Relaxed structures: Sn2Ge3Si3

A uniaxial stress strained Sn2Ge3Si3 along [100]. Positive strain is tensile. Indices refer to the conventional cell of the ordered crystal (Cm). The atoms and the rest of the lattice relaxed, so that the only stress is the imposed one.

Sn2Ge3Si3 (Cm), relaxed in PBEsol (VASP):
{"group": "Cm", "cell": {"a": 13.498, "b": 4.098, "c": 7.113, "beta": 99.88}, "sites": [["Ge", "2a", 0.1822, 0, 0.056], ["Ge", "2a", 0.2479, 0.5, 0.2297], ["Ge", "2a", 0.4321, 0.5, 0.285], ["Si", "2a", 0.2603, 0, 0.7763], ["Si", "2a", 0.4371, 0, 0.8358], ["Si", "2a", 0.5, 0.5, 0.9932], ["Sn", "2a", 0.2001, 0.5, 0.5723], ["Sn", "2a", 0.4902, 0, 0.5016]]}

Sn2Ge3Si3 (Cm), -2% uniaxial strain along [100], relaxed in PBEsol (VASP):
{"group": "Cm", "cell": {"a": 13.228, "b": 4.108, "c": 7.143, "beta": 99.5}, "sites": [["Ge", "2a", 0.1829, 0, 0.0573], ["Ge", "2a", 0.247, 0.5, 0.2299], ["Ge", "2a", 0.433, 0.5, 0.2851], ["Si", "2a", 0.2595, 0, 0.7759], ["Si", "2a", 0.438, 0, 0.8358], ["Si", "2a", 0.4995, 0.5, 0.9921], ["Sn", "2a", 0.2012, 0.5, 0.5732], ["Sn", "2a", 0.489, 0, 0.5005]]}

Sn2Ge3Si3 (Cm), -1% uniaxial strain along [100], relaxed in PBEsol (VASP):
{"group": "Cm", "cell": {"a": 13.363, "b": 4.102, "c": 7.127, "beta": 99.69}, "sites": [["Ge", "2a", 0.1825, 0, 0.0567], ["Ge", "2a", 0.2475, 0.5, 0.2298], ["Ge", "2a", 0.4325, 0.5, 0.285], ["Si", "2a", 0.2599, 0, 0.7761], ["Si", "2a", 0.4375, 0, 0.8358], ["Si", "2a", 0.4998, 0.5, 0.9927], ["Sn", "2a", 0.2006, 0.5, 0.5728], ["Sn", "2a", 0.4896, 0, 0.501]]}

Sn2Ge3Si3 (Cm), +1% uniaxial strain along [100], relaxed in PBEsol (VASP):
{"group": "Cm", "cell": {"a": 13.633, "b": 4.093, "c": 7.099, "beta": 100.09}, "sites": [["Ge", "2a", 0.0683, 0, 0.7151], ["Ge", "2a", 0.2516, 0, 0.7704], ["Ge", "2a", 0.318, 0.5, 0.9446], ["Si", "2a", 0.0633, 0.5, 0.1642], ["Si", "2a", 0.2393, 0.5, 0.2236], ["Si", "2a", 0.4998, 0.5, 0.0063], ["Sn", "2a", 0.0093, 0.5, 0.4979], ["Sn", "2a", 0.3004, 0, 0.4281]]}

Sn2Ge3Si3 (Cm), +2% uniaxial strain along [100], relaxed in PBEsol (VASP):
{"group": "Cm", "cell": {"a": 13.768, "b": 4.089, "c": 7.087, "beta": 100.3}, "sites": [["Ge", "2a", 0.0687, 0, 0.7152], ["Ge", "2a", 0.2512, 0, 0.7703], ["Ge", "2a", 0.3182, 0.5, 0.9452], ["Si", "2a", 0.0637, 0.5, 0.1643], ["Si", "2a", 0.2389, 0.5, 0.2233], ["Si", "2a", 0.4996, 0.5, 0.0059], ["Sn", "2a", 0.0088, 0.5, 0.4974], ["Sn", "2a", 0.3008, 0, 0.4284]]}

Sn2Ge3Si3 (Cm), +2% uniaxial strain along [100], other dimensions held, relaxed in PBEsol (VASP):
{"group": "Cm", "cell": {"a": 13.768, "b": 4.098, "c": 7.117, "beta": 100.08}, "sites": [["Ge", "2a", 0.0686, 0, 0.7151], ["Ge", "2a", 0.2513, 0, 0.7701], ["Ge", "2a", 0.3181, 0.5, 0.945], ["Si", "2a", 0.0637, 0.5, 0.1645], ["Si", "2a", 0.239, 0.5, 0.2234], ["Si", "2a", 0.4997, 0.5, 0.006], ["Sn", "2a", 0.0089, 0.5, 0.4977], ["Sn", "2a", 0.3007, 0, 0.4281]]}
